Relaxed structures: KLiCu2Br4

In KLiCu2Br4, every K atom was replaced by Na, Rb, Ag or Tl. Each began in the structure of KLiCu2Br4, and the atoms and the lattice relaxed within its symmetry.

KLiCu2Br4 (I222), relaxed in MS-PBEl (VASP):
{"group": "I222", "cell": {"a": 6.828, "b": 8.335, "c": 8.827}, "sites": [["Br", "8k", 0.235, 0.164, 0.3317], ["Cu", "4j", 0, 0.5, 0.1432], ["K", "2a", 0, 0, 0], ["Li", "2c", 0, 0, 0.5]]}

KLiCu2Br4 (I222), relaxed in vdW-DF-C09 (SIESTA):
{"group": "I222", "cell": {"a": 6.791, "b": 7.515, "c": 7.955}, "sites": [["Br", "8k", 0.2308, 0.1911, 0.3233], ["Cu", "4j", 0, 0.5, 0.1601], ["K", "2a", 0, 0, 0], ["Li", "2c", 0, 0, 0.5]]}

NaLiCu2Br4 (I222), relaxed in PBEsol (our DFT code) (doubtful: it relaxed to a cell whose proportions differ from the given one's by over 8%):
{"group": "I222", "cell": {"a": 6.725, "b": 7.537, "c": 7.779}, "sites": [["Br", "8k", 0.2299, 0.3021, 0.829], ["Cu", "4h", 0, 0.1673, 0.5], ["Li", "2d", 0, 0.5, 0], ["Na", "2a", 0, 0, 0]]}

NaLiCu2Br4 (I222), relaxed in r2SCAN (our DFT code) (doubtful: it relaxed to a cell whose proportions differ from the given one's by over 8%):
{"group": "I222", "cell": {"a": 6.824, "b": 7.467, "c": 8.144}, "sites": [["Br", "8k", 0.2289, 0.2949, 0.8406], ["Cu", "4h", 0, 0.1717, 0.5], ["Li", "2d", 0, 0.5, 0], ["Na", "2a", 0, 0, 0]]}

NaLiCu2Br4 (I222), relaxed in HSEsol (our DFT code) (doubtful: it relaxed to a cell whose proportions differ from the given one's by over 8%):
{"group": "I222", "cell": {"a": 6.77, "b": 7.431, "c": 8.018}, "sites": [["Br", "8k", 0.2277, 0.2969, 0.8384], ["Cu", "4h", 0, 0.1799, 0.5], ["Li", "2d", 0, 0.5, 0], ["Na", "2a", 0, 0, 0]]}

RbLiCu2Br4 (I222), relaxed in PBEsol (our DFT code):
{"group": "I222", "cell": {"a": 6.636, "b": 7.958, "c": 8.626}, "sites": [["Br", "8k", 0.2326, 0.1728, 0.3297], ["Cu", "4j", 0, 0.5, 0.1456], ["Li", "2c", 0, 0, 0.5], ["Rb", "2a", 0, 0, 0]]}

RbLiCu2Br4 (I222), relaxed in r2SCAN (our DFT code):
{"group": "I222", "cell": {"a": 6.751, "b": 8.072, "c": 8.695}, "sites": [["Br", "8k", 0.2334, 0.17, 0.3314], ["Cu", "4j", 0, 0.5, 0.1456], ["Li", "2c", 0, 0, 0.5], ["Rb", "2a", 0, 0, 0]]}

RbLiCu2Br4 (I222), relaxed in MS-PBEl (VASP):
{"group": "I222", "cell": {"a": 6.81, "b": 8.6, "c": 9.169}, "sites": [["Br", "8k", 0.235, 0.1589, 0.3368], ["Cu", "4j", 0, 0.5, 0.1385], ["Li", "2c", 0, 0, 0.5], ["Rb", "2a", 0, 0, 0]]}

RbLiCu2Br4 (I222), relaxed in HSEsol (our DFT code):
{"group": "I222", "cell": {"a": 6.696, "b": 7.989, "c": 8.595}, "sites": [["Br", "8k", 0.2324, 0.1711, 0.3321], ["Cu", "4j", 0, 0.5, 0.1526], ["Li", "2c", 0, 0, 0.5], ["Rb", "2a", 0, 0, 0]]}

RbLiCu2Br4 (I222), relaxed in vdW-DF-C09 (SIESTA):
{"group": "I222", "cell": {"a": 6.752, "b": 7.729, "c": 8.266}, "sites": [["Br", "8k", 0.2303, 0.1843, 0.3258], ["Cu", "4j", 0, 0.5, 0.1542], ["Li", "2c", 0, 0, 0.5], ["Rb", "2a", 0, 0, 0]]}

TlLiCu2Br4 (I222), relaxed in PBEsol (our DFT code):
{"group": "I222", "cell": {"a": 6.706, "b": 7.692, "c": 8.261}, "sites": [["Br", "8k", 0.2336, 0.1783, 0.3245], ["Cu", "4j", 0, 0.5, 0.1519], ["Li", "2c", 0, 0, 0.5], ["Tl", "2a", 0, 0, 0]]}

TlLiCu2Br4 (I222), relaxed in r2SCAN (our DFT code):
{"group": "I222", "cell": {"a": 6.798, "b": 7.859, "c": 8.424}, "sites": [["Br", "8k", 0.2338, 0.1742, 0.3275], ["Cu", "4j", 0, 0.5, 0.1504], ["Li", "2c", 0, 0, 0.5], ["Tl", "2a", 0, 0, 0]]}

TlLiCu2Br4 (I222), relaxed in MS-PBEl (VASP):
{"group": "I222", "cell": {"a": 6.831, "b": 8.31, "c": 8.779}, "sites": [["Br", "8k", 0.2349, 0.1639, 0.3305], ["Cu", "4j", 0, 0.5, 0.1437], ["Li", "2c", 0, 0, 0.5], ["Tl", "2a", 0, 0, 0]]}

TlLiCu2Br4 (I222), relaxed in HSEsol (our DFT code):
{"group": "I222", "cell": {"a": 6.742, "b": 7.763, "c": 8.279}, "sites": [["Br", "8k", 0.2331, 0.1762, 0.3279], ["Cu", "4j", 0, 0.5, 0.1583], ["Li", "2c", 0, 0, 0.5], ["Tl", "2a", 0, 0, 0]]}

TlLiCu2Br4 (I222), relaxed in vdW-DF-C09 (SIESTA):
{"group": "I222", "cell": {"a": 6.783, "b": 7.621, "c": 8.013}, "sites": [["Br", "8k", 0.2313, 0.1881, 0.3233], ["Cu", "4j", 0, 0.5, 0.1593], ["Li", "2c", 0, 0, 0.5], ["Tl", "2a", 0, 0, 0]]}

AgLiCu2Br4 (I222), held on the lattice of KLiCu2Br4, relaxed in HSE06 (our DFT code):
{"group": "I222", "cell": {"a": 6.825, "b": 8.051, "c": 8.583}, "sites": [["Ag", "2a", 0, 0, 0], ["Br", "8k", 0.2314, 0.2888, 0.8667], ["Cu", "4j", 0, 0.5, 0.1498], ["Li", "2c", 0, 0, 0.5]]}

AgLiCu2Br4 (I222), held on the lattice of KLiCu2Br4, relaxed in PBEsol (our DFT code):
{"group": "I222", "cell": {"a": 6.677, "b": 7.714, "c": 8.324}, "sites": [["Ag", "2a", 0, 0, 0], ["Br", "8k", 0.225, 0.2748, 0.8594], ["Cu", "4j", 0, 0.5, 0.1477], ["Li", "2c", 0, 0, 0.5]]}

AgLiCu2Br4 (I222), held on the lattice of KLiCu2Br4, relaxed in r2SCAN (our DFT code):
{"group": "I222", "cell": {"a": 6.786, "b": 7.833, "c": 8.382}, "sites": [["Ag", "2a", 0, 0, 0], ["Br", "8k", 0.2309, 0.2828, 0.8593], ["Cu", "4j", 0, 0.5, 0.1478], ["Li", "2c", 0, 0, 0.5]]}

AgLiCu2Br4 (I222), held on the lattice of KLiCu2Br4, relaxed in MS-PBEl (VASP):
{"group": "I222", "cell": {"a": 6.826, "b": 8.327, "c": 8.832}, "sites": [["Ag", "2a", 0, 0, 0], ["Br", "8k", 0.2299, 0.2966, 0.8641], ["Cu", "4j", 0, 0.5, 0.1391], ["Li", "2c", 0, 0, 0.5]]}

AgLiCu2Br4 (I222), held on the lattice of KLiCu2Br4, relaxed in HSEsol (our DFT code):
{"group": "I222", "cell": {"a": 6.726, "b": 7.759, "c": 8.301}, "sites": [["Ag", "2a", 0, 0, 0], ["Br", "8k", 0.2291, 0.2795, 0.8636], ["Cu", "4j", 0, 0.5, 0.1525], ["Li", "2c", 0, 0, 0.5]]}

AgLiCu2Br4 (I222), held on the lattice of KLiCu2Br4, relaxed in vdW-DF-C09 (SIESTA):
{"group": "I222", "cell": {"a": 6.791, "b": 7.516, "c": 7.955}, "sites": [["Ag", "2a", 0, 0, 0], ["Br", "8k", 0.2372, 0.2698, 0.8528], ["Cu", "4j", 0, 0.5, 0.1588], ["Li", "2c", 0, 0, 0.5]]}
